Relaxed structures: MgLaPtAu

In MgLaPtAu, every Mg atom was replaced by Al, Zn or Ag. Each began in the structure of MgLaPtAu, and the atoms and the lattice relaxed within its symmetry.

MgLaPtAu (R3m), relaxed in PBEsol (our DFT code):
{"group": "R3m", "cell": {"a": 4.579, "c": 14.361}, "sites": [["Au", "3a", 0, 0, 0.2145], ["La", "3a", 0, 0, 0.9996], ["Mg", "3a", 0, 0, 0.4912], ["Pt", "3a", 0, 0, 0.7845]]}

MgLaPtAu (R3m), relaxed in BEEF-vdW (VASP):
{"group": "R3m", "cell": {"a": 4.678, "c": 14.667}, "sites": [["Au", "3a", 0, 0, 0.7825], ["La", "3a", 0, 0, 0.9997], ["Mg", "3a", 0, 0, 0.5098], ["Pt", "3a", 0, 0, 0.2182]]}

MgLaPtAu (R3m), relaxed in revTPSS (VASP):
{"group": "R3m", "cell": {"a": 4.595, "c": 14.398}, "sites": [["Au", "3a", 0, 0, 0.214], ["La", "3a", 0, 0, 0.9995], ["Mg", "3a", 0, 0, 0.4915], ["Pt", "3a", 0, 0, 0.7847]]}

AlLaPtAu (R3m), relaxed in PBEsol (our DFT code):
{"group": "R3m", "cell": {"a": 4.389, "c": 15.222}, "sites": [["Al", "3a", 0, 0, 0.5126], ["Au", "3a", 0, 0, 0.7895], ["La", "3a", 0, 0, 0.9986], ["Pt", "3a", 0, 0, 0.2094]]}

AlLaPtAu (R3m), relaxed in BEEF-vdW (VASP):
{"group": "R3m", "cell": {"a": 4.477, "c": 15.444}, "sites": [["Al", "3a", 0, 0, 0.515], ["Au", "3a", 0, 0, 0.7869], ["La", "3a", 0, 0, 0.9976], ["Pt", "3a", 0, 0, 0.2107]]}

AlLaPtAu (R3m), relaxed in revTPSS (VASP):
{"group": "R3m", "cell": {"a": 4.416, "c": 15.132}, "sites": [["Al", "3a", 0, 0, 0.5126], ["Au", "3a", 0, 0, 0.7902], ["La", "3a", 0, 0, 0.9989], ["Pt", "3a", 0, 0, 0.2085]]}

ZnLaPtAu (R3m), relaxed in PBEsol (our DFT code):
{"group": "R3m", "cell": {"a": 4.427, "c": 14.699}, "sites": [["Au", "3a", 0, 0, 0.7866], ["La", "3a", 0, 0, 0.9982], ["Pt", "3a", 0, 0, 0.2112], ["Zn", "3a", 0, 0, 0.5142]]}

ZnLaPtAu (R3m), relaxed in BEEF-vdW (VASP):
{"group": "R3m", "cell": {"a": 4.572, "c": 14.796}, "sites": [["Au", "3a", 0, 0, 0.2184], ["La", "3a", 0, 0, 0.0029], ["Pt", "3a", 0, 0, 0.7864], ["Zn", "3a", 0, 0, 0.4822]]}

ZnLaPtAu (R3m), relaxed in revTPSS (VASP):
{"group": "R3m", "cell": {"a": 4.431, "c": 14.633}, "sites": [["Au", "3a", 0, 0, 0.213], ["La", "3a", 0, 0, 0.0016], ["Pt", "3a", 0, 0, 0.7888], ["Zn", "3a", 0, 0, 0.4864]]}

AgLaPtAu (R3m), relaxed in PBEsol (our DFT code):
{"group": "R3m", "cell": {"a": 4.609, "c": 14.069}, "sites": [["Ag", "3a", 0, 0, 0.5106], ["Au", "3a", 0, 0, 0.7844], ["La", "3a", 0, 0, 0.0001], ["Pt", "3a", 0, 0, 0.215]]}

AgLaPtAu (R3m), relaxed in BEEF-vdW (VASP):
{"group": "R3m", "cell": {"a": 4.785, "c": 14.028}, "sites": [["Ag", "3a", 0, 0, 0.5114], ["Au", "3a", 0, 0, 0.7774], ["La", "3a", 0, 0, 0.9998], ["Pt", "3a", 0, 0, 0.2216]]}

AgLaPtAu (R3m), relaxed in revTPSS (VASP):
{"group": "R3m", "cell": {"a": 4.625, "c": 14.063}, "sites": [["Ag", "3a", 0, 0, 0.5097], ["Au", "3a", 0, 0, 0.7846], ["La", "3a", 0, 0, 0.0003], ["Pt", "3a", 0, 0, 0.2157]]}

ZnLaPtAu (R3m), held on the lattice of MgLaPtAu, relaxed in r2SCAN (our DFT code):
{"group": "R3m", "cell": {"a": 4.59, "c": 14.745}, "sites": [["Au", "3a", 0, 0, 0.2132], ["La", "3a", 0, 0, 0.0018], ["Pt", "3a", 0, 0, 0.7911], ["Zn", "3a", 0, 0, 0.4837]]}

ZnLaPtAu (R3m), held on the lattice of MgLaPtAu, relaxed in PBEsol (our DFT code):
{"group": "R3m", "cell": {"a": 4.579, "c": 14.361}, "sites": [["Au", "3a", 0, 0, 0.7864], ["La", "3a", 0, 0, 0.9987], ["Pt", "3a", 0, 0, 0.209], ["Zn", "3a", 0, 0, 0.5161]]}

ZnLaPtAu (R3m), held on the lattice of MgLaPtAu, relaxed in BEEF-vdW (VASP):
{"group": "R3m", "cell": {"a": 4.68, "c": 14.662}, "sites": [["Au", "3a", 0, 0, 0.7806], ["La", "3a", 0, 0, 0.9971], ["Pt", "3a", 0, 0, 0.2125], ["Zn", "3a", 0, 0, 0.52]]}

ZnLaPtAu (R3m), held on the lattice of MgLaPtAu, relaxed in revTPSS (VASP):
{"group": "R3m", "cell": {"a": 4.594, "c": 14.399}, "sites": [["Au", "3a", 0, 0, 0.7871], ["La", "3a", 0, 0, 0.9987], ["Pt", "3a", 0, 0, 0.2092], ["Zn", "3a", 0, 0, 0.5152]]}
